Relaxed structures: TiHf2S6

Sheets with different numbers of (0001) layers were taken from layered TiHf2S6, stacked as in the bulk. Each sheet stands free in vacuum, and its atoms and in-plane lattice relaxed.

A sheet of TiHf2S6 (P-31m), 1 layer, relaxed in r2SCAN+rVV10 (VASP):
9
Lattice="6.1658 0 0 -3.0829 5.3397 0 0 0 15.8848" pbc="T T F"
S 4.174 0 6.518
S 0.996 1.725 6.518
S -2.087 3.615 6.518
Ti 0 0 7.942
Hf 3.083 1.78 7.942
Hf 0 3.56 7.942
S 1.992 0 9.367
S -0.996 1.725 9.367
S 2.087 3.615 9.367

A sheet of TiHf2S6 (P-31m), 1 layer, relaxed in rev-vdW-DF2 (VASP):
9
Lattice="6.1444 0 0 -3.0722 5.3212 0 0 0 15.8848" pbc="T T F"
S 4.162 0 6.502
S 0.991 1.717 6.502
S -2.081 3.604 6.502
Ti 0 0 7.942
Hf 3.072 1.774 7.942
Hf 0 3.547 7.942
S 1.983 0 9.383
S -0.991 1.717 9.383
S 2.081 3.604 9.383

A sheet of TiHf2S6 (P-31m), 2 layers, relaxed in r2SCAN+rVV10 (VASP):
18
Lattice="6.1635 0 0 -3.0818 5.3378 0 0 0 21.6564" pbc="T T F"
S 4.176 0 6.475
S 0.994 1.721 6.475
S -2.088 3.617 6.475
Ti 0 0 7.922
Hf 3.082 1.779 7.89
Hf 0 3.559 7.89
S 1.996 0 9.326
S -0.998 1.728 9.326
S 2.084 3.609 9.326
S 4.168 0 12.331
S 0.998 1.728 12.331
S -2.084 3.609 12.331
Ti 0 0 13.734
Hf 3.082 1.779 13.766
Hf 0 3.559 13.766
S 1.987 0 15.181
S -0.994 1.721 15.181
S 2.088 3.617 15.181

A sheet of TiHf2S6 (P-31m), 2 layers, relaxed in rev-vdW-DF2 (VASP):
18
Lattice="6.1414 0 0 -3.0707 5.3186 0 0 0 21.6564" pbc="T T F"
S 4.168 0 6.495
S 0.986 1.709 6.495
S -2.084 3.61 6.495
Hf 3.071 1.773 7.916
Hf 0 3.546 7.916
Ti 0 0 7.979
S 1.99 0 9.379
S -0.995 1.724 9.379
S 2.076 3.595 9.379
S 4.151 0 12.278
S 0.995 1.724 12.278
S -2.076 3.595 12.278
Ti 0 0 13.677
Hf 3.071 1.773 13.74
Hf 0 3.546 13.74
S 1.973 0 15.161
S -0.986 1.709 15.161
S 2.084 3.61 15.161
